Ti3MoSi3Ge (Pm)

The starting structure is that of TiSi (Pmm2), with 1/4 of the Ti replaced by Mo and 1/4 of the Si replaced by Ge in one ordered arrangement.

Method
PBEsol: plane-wave DFT (GPAW), gave the structure
PET-MAD-S 1.6: machine-learned potential, relaxed for itself
r2SCAN: meta-GGA DFT (VASP), at the PBEsol geometry

Computing times, on virtual CPUs of a shared server
Method | k-points | One run
PBEsol (GPAW) | 8×10×5 | 3.1 min on 8 CPUs
r2SCAN (VASP) | 8×10×5 | not given
PET-MAD-S 1.6 | n/a | under 1 s on 1 CPU
One run is the wall time to compute the 8-atom cell from scratch, at fixed geometry with those k-points, plus any analysis of its bands, orbitals and charges, which differs between methods.

The density of states is a broadened average over interpolated bands, and can be 20% or more from the value at the Fermi level itself.

Structure
data_Ti3MoSi3Ge
_symmetry_space_group_name_H-M 'Pm'
_symmetry_Int_Tables_number 6
_cell_length_a 4.446
_cell_length_b 3.493
_cell_length_c 7.528
_cell_angle_alpha 90
_cell_angle_beta 91.15
_cell_angle_gamma 90
loop_
_atom_site_label
_atom_site_fract_x
_atom_site_fract_y
_atom_site_fract_z
Si1 0.4119 0 0.2499
Si2 0.4509 0 0.752
Si3 0.9042 0.5 0.7482
Ti1 0.9723 0 0.5135
Ti2 0.4654 0.5 0.4951
Ti3 0.4728 0.5 0.0066
Ge1 0.9383 0.5 0.2513
Mo1 0.9781 0 0.9834

Properties
Property | PBEsol | PET-MAD-S 1.6 | r2SCAN
Formation energy (eV/atom) | −0.475 | −0.412 | n/a
Volume per atom (Å³) | 14.61 | 15.16 | n/a
Bulk modulus (GPa) | n/a | 137 | n/a
Density of states at E_F (states/eV per atom) | 0.58 | n/a | 0.50

It has no band gap in PBEsol, and the states at the Fermi level are mainly Ti d and Mo d.

Stability
At 0 K, PET-MAD-S 1.6 finds no imaginary vibration in a supercell of 64 atoms.